Crystal record: K2LiV3F12 (R-3m)

The starting structure is that of Cs2LiCr3F12 (R-3m), with Cr replaced by V, and Cs replaced by K.

VASP relaxed the atoms and the lattice in PBE+U, with PBE PAW potentials (Li_sv, F, K_sv, V_pv), a 520 eV cutoff, Gaussian smearing of 0.05 eV, U = 3.25 eV on V d and 4×4×4 k-points along the computed cell's own vectors. r2SCAN was run once at that geometry, with no U, from the same starting spins. The spins are collinear and spin–orbit coupling is left out, so no moment has an orbital part. An atom's moment is the part within a sphere round it, so the atoms' moments needn't add up to the cell's. In a test, such moments on V to Ni lay typically 0.2 to 0.4 μB from measured ordered moments. In a test, a search of spin orders like the one below ended with antiparallel spins for three in four known antiferromagnets, and with parallel ones for seven in eight ferromagnets.

Computing times, on virtual CPUs of a shared server
Method | k-points | Work | Runs | Total CPU time
PBE+U (VASP) | 4×4×4 | 1 cell of 18 atoms, relaxed | 4 | 92 min
r2SCAN (VASP) | 4×4×4 | 1 cell of 18 atoms, fixed geometry | 1 | 48 min
A total includes any relaxation, mostly from another method's geometry, and further runs for band edges, spin states, other properties or references, whose cells and meshes can differ.

A machine-learned potential finds that the relaxed structure, once disturbed, distorts and gains about 14 meV per atom or more. The PBE+U formation energy is against the pure elements, each relaxed by the same method but with no U on V. It includes the fitted corrections of Wang et al. (2021) that the Materials Project uses: −0.462 eV for each F and −1.700 eV for each V. In a test on known compounds, such values lay typically 0.05 eV per atom from measured enthalpies, and over 0.18 in one case of ten. It doesn't show whether the crystal is stable against other compounds.

The crystal is trigonal (R-3m). Its 18-atom cell in POSCAR format:
K2LiV3F12
1.0
3.7526 2.1666 5.9074
-3.7526 2.1666 5.9074
0 -4.3332 5.9074
Li F K V
1 12 2 3
Direct
0 0 0
0.931 0.3164 0.3164
0.3353 0.9235 0.9235
0.3164 0.3164 0.931
0.9235 0.9235 0.3353
0.9235 0.3353 0.9235
0.3164 0.931 0.3164
0.069 0.6836 0.6836
0.6647 0.0765 0.0765
0.6836 0.6836 0.069
0.0765 0.0765 0.6647
0.0765 0.6647 0.0765
0.6836 0.069 0.6836
0.3467 0.3467 0.3467
0.6533 0.6533 0.6533
0.5 0 0
0 0 0.5
0 0.5 0

Spin moments in μB, in the same order of atoms:
PBE+U: 0.00 0.01 0.00 0.01 0.00 0.00 0.01 0.01 0.00 0.01 0.00 0.00 0.01 0.00 0.00 1.90 1.90 1.90
r2SCAN: 0.00 0.01 0.00 0.01 0.00 0.00 0.01 0.01 0.00 0.01 0.00 0.00 0.01 0.00 0.00 1.87 1.87 1.87

Property | Method and value
Net spin moment of the 18-atom cell | PBE+U gives 6.00 μB, r2SCAN gives 6.00 μB
Formation energy | PBE+U gives −3.211 eV/atom
Volume | PBE+U gives 16.01 Å³ per atom

In PBE+U the state given has parallel spins, and a gap at the computed k-points. Its spins started with sizes of 3 μB on V. The crystal was first relaxed from a start with parallel spins, and one other pattern of signs was then tried at that geometry. The first state is the one given. The other had antiparallel spins that don't cancel, with a net moment of 2.00 μB for this cell, and lay 2 meV per atom of V above it. So small a difference leaves the true order open. The relaxation kept the symmetry of the atoms and their starting spins. Any distortions of under 0.02 Å were then averaged out.